Relaxed structures: CoFe

In CoFe, one Co atom in 16 was replaced by Al, Ru or Au. All runs used one cell of 32 atoms, in which the atoms and the lattice relaxed.

Al substituting for Co in CoFe (Pm-3m), 1 in 16, spin-polarized, relaxed in PBEsol (Quantum ESPRESSO):
{"group": "Fm-3m", "cell": {"a": 11.225}, "sites": [["Al", "4a", 0, 0, 0], ["Co", "4b", 0, 0, 0.5], ["Co", "8c", 0.25, 0.25, 0.25], ["Co", "24d", 0, 0.25, 0.25], ["Co", "24e", 0, 0, 0.2492], ["Fe", "32f", 0.1247, 0.1247, 0.3753], ["Fe", "32f", 0.1274, 0.1274, 0.1274]]}

Ru substituting for Co in CoFe (Pm-3m), 1 in 16, spin-polarized, relaxed in PBEsol (Quantum ESPRESSO):
{"group": "Fm-3m", "cell": {"a": 11.25}, "sites": [["Co", "4b", 0, 0, 0.5], ["Co", "8c", 0.25, 0.25, 0.25], ["Co", "24d", 0, 0.25, 0.25], ["Co", "24e", 0, 0, 0.2502], ["Fe", "32f", 0.1245, 0.1245, 0.3755], ["Fe", "32f", 0.1273, 0.1273, 0.1273], ["Ru", "4a", 0, 0, 0]]}

Au substituting for Co in CoFe (Pm-3m), 1 in 16, spin-polarized, relaxed in PBEsol (Quantum ESPRESSO):
{"group": "Fm-3m", "cell": {"a": 11.287}, "sites": [["Au", "4a", 0, 0, 0], ["Co", "4b", 0, 0, 0.5], ["Co", "8c", 0.25, 0.25, 0.25], ["Co", "24d", 0, 0.25, 0.25], ["Co", "24e", 0, 0, 0.2495], ["Fe", "32f", 0.124, 0.124, 0.376], ["Fe", "32f", 0.13, 0.13, 0.13]]}
